Relaxed structures: CoFe

Films of CoFe with (110) faces were cut to different thicknesses. Each has the bulk's composition, and bare surfaces. The in-plane lattice was held at the bulk's, and all atoms relaxed.

CoFe (Pm-3m), spin-polarized, relaxed in LDA (VASP):
{"group": "Pm-3m", "cell": {"a": 2.763}, "sites": [["Co", "1b", 0.5, 0.5, 0.5], ["Fe", "1a", 0, 0, 0]]}

The (110) surface of CoFe (Pm-3m), 3.9 Å film, spin-polarized, relaxed in LDA (VASP):
4
Lattice="2.7627 0 0 0 3.9071 0 0 0 14.9535" pbc="T T F"
Fe 0 1.954 6.493
Co 1.381 0 6.616
Co 1.381 1.954 8.337
Fe 0 0 8.461

The (110) surface of CoFe (Pm-3m), 7.8 Å film, spin-polarized, relaxed in LDA (VASP):
8
Lattice="2.7627 0 0 0 3.9071 0 0 0 18.8606" pbc="T T F"
Fe 0 1.954 6.469
Co 1.381 0 6.602
Co 1.381 1.954 8.433
Fe 0 0 8.451
Co 1.381 0 10.428
Fe 0 1.954 10.41
Co 1.381 1.954 12.258
Fe 0 0 12.392

The (110) surface of CoFe (Pm-3m), 11.7 Å film, spin-polarized, relaxed in LDA (VASP):
12
Lattice="2.7627 0 0 0 3.9071 0 0 0 22.7677" pbc="T T F"
Fe 0 1.954 6.466
Co 1.381 0 6.605
Fe 0 0 8.446
Co 1.381 1.954 8.441
Co 1.381 0 10.411
Fe 0 1.954 10.406
Fe 0 0 12.362
Co 1.381 1.954 12.356
Co 1.381 0 14.326
Fe 0 1.954 14.322
Co 1.381 1.954 16.163
Fe 0 0 16.301

The (110) surface of CoFe (Pm-3m), 15.6 Å film, spin-polarized, relaxed in LDA (VASP):
16
Lattice="2.7627 0 0 0 3.9071 0 0 0 26.6748" pbc="T T F"
Fe 0 1.954 6.463
Co 1.381 0 6.601
Fe 0 0 8.443
Co 1.381 1.954 8.44
Co 1.381 0 10.411
Fe 0 1.954 10.403
Fe 0 0 12.359
Co 1.381 1.954 12.362
Co 1.381 0 14.313
Fe 0 1.954 14.316
Fe 0 0 16.272
Co 1.381 1.954 16.264
Co 1.381 0 18.235
Fe 0 1.954 18.232
Co 1.381 1.954 20.074
Fe 0 0 20.211
